Relaxed structures: Zr4SnC2Sb

One point defect at a time was put into Zr4SnC2Sb: Zr vacancy (site 1 of 2); Zr vacancy (site 2 of 2); H interstitial. The perfect cell has 32 atoms. Its lattice was held, and the atoms relaxed.

Zr4SnC2Sb (P-6m2), relaxed in BEEF-vdW (VASP):
{"group": "P-6m2", "cell": {"a": 3.412, "c": 14.419}, "sites": [["C", "2i", "2/3", "1/3", 0.2535], ["Sb", "1d", "1/3", "2/3", 0.5], ["Sn", "1a", 0, 0, 0], ["Zr", "2g", 0, 0, 0.3401], ["Zr", "2h", "1/3", "2/3", 0.1681]]}

A neutral Zr vacancy (site 1 of 2) in Zr4SnC2Sb (P-6m2), 32-atom cell, relaxed in r2SCAN (our DFT code):
{"group": "P3m1", "cell": {"a": 6.835, "c": 14.284}, "sites": [["C", "1b", "1/3", "2/3", 0.2576], ["C", "1b", "1/3", "2/3", 0.7468], ["C", "3d", 0.3351, 0.1675, 0.7464], ["C", "3d", 0.3526, 0.1763, 0.2487], ["Sb", "1c", "2/3", "1/3", 0.4982], ["Sb", "3d", 0.1616, 0.3232, 0.4991], ["Sn", "1a", 0, 0, 0.0019], ["Sn", "3d", 0.0075, 0.5038, 0.0011], ["Zr", "1a", 0, 0, 0.6604], ["Zr", "1c", "2/3", "1/3", 0.1615], ["Zr", "1c", "2/3", "1/3", 0.8341], ["Zr", "3d", 0.0015, 0.5008, 0.6605], ["Zr", "3d", 0.1623, 0.3246, 0.1727], ["Zr", "3d", 0.1664, 0.3329, 0.8325], ["Zr", "3d", 0.5029, 0.0059, 0.3388]]}

A neutral Zr vacancy (site 1 of 2) in Zr4SnC2Sb (P-6m2), 32-atom cell, relaxed in PBEsol (our DFT code):
{"group": "P3m1", "cell": {"a": 6.744, "c": 14.252}, "sites": [["C", "1b", "1/3", "2/3", 0.2568], ["C", "1b", "1/3", "2/3", 0.7471], ["C", "3d", 0.3348, 0.1674, 0.7468], ["C", "3d", 0.3506, 0.1753, 0.2491], ["Sb", "1c", "2/3", "1/3", 0.4983], ["Sb", "3d", 0.1617, 0.3233, 0.4985], ["Sn", "1a", 0, 0, 0.0019], ["Sn", "3d", 0.0061, 0.5031, 0.0011], ["Zr", "1a", 0, 0, 0.6606], ["Zr", "1c", "2/3", "1/3", 0.1619], ["Zr", "1c", "2/3", "1/3", 0.8342], ["Zr", "3d", 0.0012, 0.5006, 0.6606], ["Zr", "3d", 0.1628, 0.3256, 0.1722], ["Zr", "3d", 0.1665, 0.3331, 0.8327], ["Zr", "3d", 0.5027, 0.0054, 0.3386]]}

A neutral Zr vacancy (site 1 of 2) in Zr4SnC2Sb (P-6m2), 32-atom cell, relaxed in BEEF-vdW (VASP):
{"group": "P3m1", "cell": {"a": 6.824, "c": 14.419}, "sites": [["C", "1b", "1/3", "2/3", 0.2571], ["C", "1b", "1/3", "2/3", 0.7469], ["C", "3d", 0.3348, 0.1674, 0.7465], ["C", "3d", 0.3504, 0.1752, 0.2494], ["Sb", "1c", "2/3", "1/3", 0.4985], ["Sb", "3d", 0.1619, 0.3239, 0.4987], ["Sn", "1a", 0, 0, 0.0017], ["Sn", "3d", 0.0057, 0.5029, 0.001], ["Zr", "1a", 0, 0, 0.6606], ["Zr", "1c", "2/3", "1/3", 0.1625], ["Zr", "1c", "2/3", "1/3", 0.8334], ["Zr", "3d", 0.0015, 0.5008, 0.6609], ["Zr", "3d", 0.1626, 0.3252, 0.1729], ["Zr", "3d", 0.1665, 0.333, 0.832], ["Zr", "3d", 0.5029, 0.0059, 0.3381]]}

A neutral Zr vacancy (site 1 of 2) in Zr4SnC2Sb (P-6m2), 32-atom cell, relaxed in r2SCAN+SOC (our DFT code):
{"group": "P3m1", "cell": {"a": 6.837, "c": 14.275}, "sites": [["C", "1b", "1/3", "2/3", 0.2576], ["C", "1b", "1/3", "2/3", 0.7468], ["C", "3d", 0.3351, 0.1675, 0.7465], ["C", "3d", 0.3526, 0.1763, 0.2487], ["Sb", "1c", "2/3", "1/3", 0.4982], ["Sb", "3d", 0.1618, 0.3236, 0.4991], ["Sn", "1a", 0, 0, 0.0019], ["Sn", "3d", 0.0076, 0.5038, 0.001], ["Zr", "1a", 0, 0, 0.6604], ["Zr", "1c", "2/3", "1/3", 0.1614], ["Zr", "1c", "2/3", "1/3", 0.8342], ["Zr", "3d", 0.0015, 0.5007, 0.6605], ["Zr", "3d", 0.1623, 0.3246, 0.1726], ["Zr", "3d", 0.1665, 0.3329, 0.8325], ["Zr", "3d", 0.5029, 0.0059, 0.3388]]}

A neutral Zr vacancy (site 2 of 2) in Zr4SnC2Sb (P-6m2), 32-atom cell, relaxed in r2SCAN (our DFT code):
{"group": "P3m1", "cell": {"a": 6.835, "c": 14.284}, "sites": [["C", "1c", "2/3", "1/3", 0.2497], ["C", "1c", "2/3", "1/3", 0.7451], ["C", "3d", 0.1674, 0.3347, 0.7459], ["C", "3d", 0.1762, 0.3525, 0.2587], ["Sb", "1a", 0, 0, 0.499], ["Sb", "3d", 0.5025, 0.005, 0.4989], ["Sn", "1b", "1/3", "2/3", 0.0007], ["Sn", "3d", 0.3232, 0.1616, 0.0024], ["Zr", "1a", 0, 0, 0.8314], ["Zr", "1b", "1/3", "2/3", 0.3452], ["Zr", "1b", "1/3", "2/3", 0.659], ["Zr", "3d", 0.0055, 0.5027, 0.1681], ["Zr", "3d", 0.3243, 0.1621, 0.3346], ["Zr", "3d", 0.3335, 0.1667, 0.6601], ["Zr", "3d", 0.5005, 0.0009, 0.832]]}

A neutral Zr vacancy (site 2 of 2) in Zr4SnC2Sb (P-6m2), 32-atom cell, relaxed in PBEsol (our DFT code):
{"group": "P3m1", "cell": {"a": 6.744, "c": 14.252}, "sites": [["C", "1c", "2/3", "1/3", 0.2496], ["C", "1c", "2/3", "1/3", 0.7456], ["C", "3d", 0.1673, 0.3345, 0.7464], ["C", "3d", 0.1752, 0.3503, 0.2576], ["Sb", "1a", 0, 0, 0.4992], ["Sb", "3d", 0.502, 0.004, 0.4988], ["Sn", "1b", "1/3", "2/3", 0.0005], ["Sn", "3d", 0.3243, 0.1622, 0.0025], ["Zr", "1a", 0, 0, 0.8315], ["Zr", "1b", "1/3", "2/3", 0.3447], ["Zr", "1b", "1/3", "2/3", 0.6593], ["Zr", "3d", 0.0052, 0.5026, 0.1681], ["Zr", "3d", 0.3253, 0.1627, 0.3349], ["Zr", "3d", 0.3335, 0.1668, 0.6601], ["Zr", "3d", 0.5004, 0.0007, 0.8323]]}

A neutral Zr vacancy (site 2 of 2) in Zr4SnC2Sb (P-6m2), 32-atom cell, relaxed in BEEF-vdW (VASP):
{"group": "P3m1", "cell": {"a": 6.824, "c": 14.419}, "sites": [["C", "1c", "2/3", "1/3", 0.2499], ["C", "1c", "2/3", "1/3", 0.7452], ["C", "3d", 0.1672, 0.3345, 0.7461], ["C", "3d", 0.1751, 0.3502, 0.2579], ["Sb", "1a", 0, 0, 0.4993], ["Sb", "3d", 0.502, 0.0039, 0.4989], ["Sn", "1b", "1/3", "2/3", 0.0003], ["Sn", "3d", 0.3255, 0.1628, 0.0024], ["Zr", "1a", 0, 0, 0.8311], ["Zr", "1b", "1/3", "2/3", 0.3446], ["Zr", "1b", "1/3", "2/3", 0.6596], ["Zr", "3d", 0.0057, 0.5029, 0.1691], ["Zr", "3d", 0.3249, 0.1625, 0.3346], ["Zr", "3d", 0.3334, 0.1667, 0.6604], ["Zr", "3d", 0.5004, 0.0009, 0.8315]]}

A neutral Zr vacancy (site 2 of 2) in Zr4SnC2Sb (P-6m2), 32-atom cell, relaxed in r2SCAN+SOC (our DFT code):
{"group": "P3m1", "cell": {"a": 6.837, "c": 14.275}, "sites": [["C", "1c", "2/3", "1/3", 0.2497], ["C", "1c", "2/3", "1/3", 0.7451], ["C", "3d", 0.1674, 0.3348, 0.746], ["C", "3d", 0.1762, 0.3524, 0.2587], ["Sb", "1a", 0, 0, 0.4991], ["Sb", "3d", 0.5026, 0.0051, 0.499], ["Sn", "1b", "1/3", "2/3", 0.0006], ["Sn", "3d", 0.3232, 0.1616, 0.0023], ["Zr", "1a", 0, 0, 0.8314], ["Zr", "1b", "1/3", "2/3", 0.3452], ["Zr", "1b", "1/3", "2/3", 0.659], ["Zr", "3d", 0.0055, 0.5027, 0.168], ["Zr", "3d", 0.3243, 0.1621, 0.3346], ["Zr", "3d", 0.3335, 0.1667, 0.6601], ["Zr", "3d", 0.5005, 0.001, 0.8321]]}

A neutral H interstitial in Zr4SnC2Sb (P-6m2), 32-atom cell, relaxed in r2SCAN (our DFT code):
{"group": "P3m1", "cell": {"a": 6.835, "c": 14.284}, "sites": [["C", "1a", 0, 0, 0.2634], ["C", "1a", 0, 0, 0.7461], ["C", "3d", 0.5004, 0.0007, 0.7447], ["C", "3d", 0.5007, 0.0015, 0.2528], ["H", "1a", 0, 0, 0.1048], ["Sb", "1b", "1/3", "2/3", 0.4999], ["Sb", "3d", 0.3334, 0.1667, 0.4994], ["Sn", "1c", "2/3", "1/3", 0.0003], ["Sn", "3d", 0.1729, 0.3459, 0.9969], ["Zr", "1b", "1/3", "2/3", 0.1669], ["Zr", "1b", "1/3", "2/3", 0.8289], ["Zr", "1c", "2/3", "1/3", 0.3402], ["Zr", "1c", "2/3", "1/3", 0.6587], ["Zr", "3d", 0.1662, 0.3325, 0.6584], ["Zr", "3d", 0.1669, 0.3339, 0.341], ["Zr", "3d", 0.3274, 0.1637, 0.1661], ["Zr", "3d", 0.3331, 0.1665, 0.8322]]}

A neutral H interstitial in Zr4SnC2Sb (P-6m2), 32-atom cell, relaxed in PBEsol (our DFT code):
{"group": "P3m1", "cell": {"a": 6.744, "c": 14.252}, "sites": [["C", "1a", 0, 0, 0.2614], ["C", "1a", 0, 0, 0.7465], ["C", "3d", 0.5003, 0.0006, 0.7453], ["C", "3d", 0.5005, 0.001, 0.2524], ["H", "1a", 0, 0, 0.1036], ["Sb", "1b", "1/3", "2/3", 0.4999], ["Sb", "3d", 0.3332, 0.1666, 0.4995], ["Sn", "1c", "2/3", "1/3", 0.0002], ["Sn", "3d", 0.1719, 0.3439, 0.9971], ["Zr", "1b", "1/3", "2/3", 0.1664], ["Zr", "1b", "1/3", "2/3", 0.8297], ["Zr", "1c", "2/3", "1/3", 0.3402], ["Zr", "1c", "2/3", "1/3", 0.659], ["Zr", "3d", 0.1663, 0.3327, 0.6588], ["Zr", "3d", 0.167, 0.3341, 0.3407], ["Zr", "3d", 0.3289, 0.1644, 0.1659], ["Zr", "3d", 0.3332, 0.1666, 0.8325]]}

A neutral H interstitial in Zr4SnC2Sb (P-6m2), 32-atom cell, relaxed in BEEF-vdW (VASP):
{"group": "P3m1", "cell": {"a": 6.824, "c": 14.419}, "sites": [["C", "1a", 0, 0, 0.2632], ["C", "1a", 0, 0, 0.7463], ["C", "3d", 0.5004, 0.0007, 0.7449], ["C", "3d", 0.5007, 0.0015, 0.2525], ["H", "1a", 0, 0, 0.1058], ["Sb", "1b", "1/3", "2/3", 0.5], ["Sb", "3d", 0.3331, 0.1666, 0.4995], ["Sn", "1c", "2/3", "1/3", 0.0003], ["Sn", "3d", 0.1724, 0.3449, 0.9967], ["Zr", "1b", "1/3", "2/3", 0.167], ["Zr", "1b", "1/3", "2/3", 0.8285], ["Zr", "1c", "2/3", "1/3", 0.3398], ["Zr", "1c", "2/3", "1/3", 0.6592], ["Zr", "3d", 0.1663, 0.3325, 0.659], ["Zr", "3d", 0.1672, 0.3344, 0.3404], ["Zr", "3d", 0.328, 0.164, 0.1666], ["Zr", "3d", 0.3332, 0.1666, 0.8317]]}

A neutral H interstitial in Zr4SnC2Sb (P-6m2), 32-atom cell, relaxed in r2SCAN+SOC (our DFT code):
{"group": "P3m1", "cell": {"a": 6.837, "c": 14.275}, "sites": [["C", "1a", 0, 0, 0.2635], ["C", "1a", 0, 0, 0.7461], ["C", "3d", 0.5004, 0.0008, 0.7447], ["C", "3d", 0.5008, 0.0015, 0.2528], ["H", "1a", 0, 0, 0.105], ["Sb", "1b", "1/3", "2/3", 0.4999], ["Sb", "3d", 0.3334, 0.1667, 0.4994], ["Sn", "1c", "2/3", "1/3", 0.0003], ["Sn", "3d", 0.173, 0.346, 0.9968], ["Zr", "1b", "1/3", "2/3", 0.167], ["Zr", "1b", "1/3", "2/3", 0.8288], ["Zr", "1c", "2/3", "1/3", 0.3403], ["Zr", "1c", "2/3", "1/3", 0.6587], ["Zr", "3d", 0.1662, 0.3325, 0.6584], ["Zr", "3d", 0.1669, 0.3339, 0.341], ["Zr", "3d", 0.3273, 0.1637, 0.1661], ["Zr", "3d", 0.3331, 0.1665, 0.8322]]}
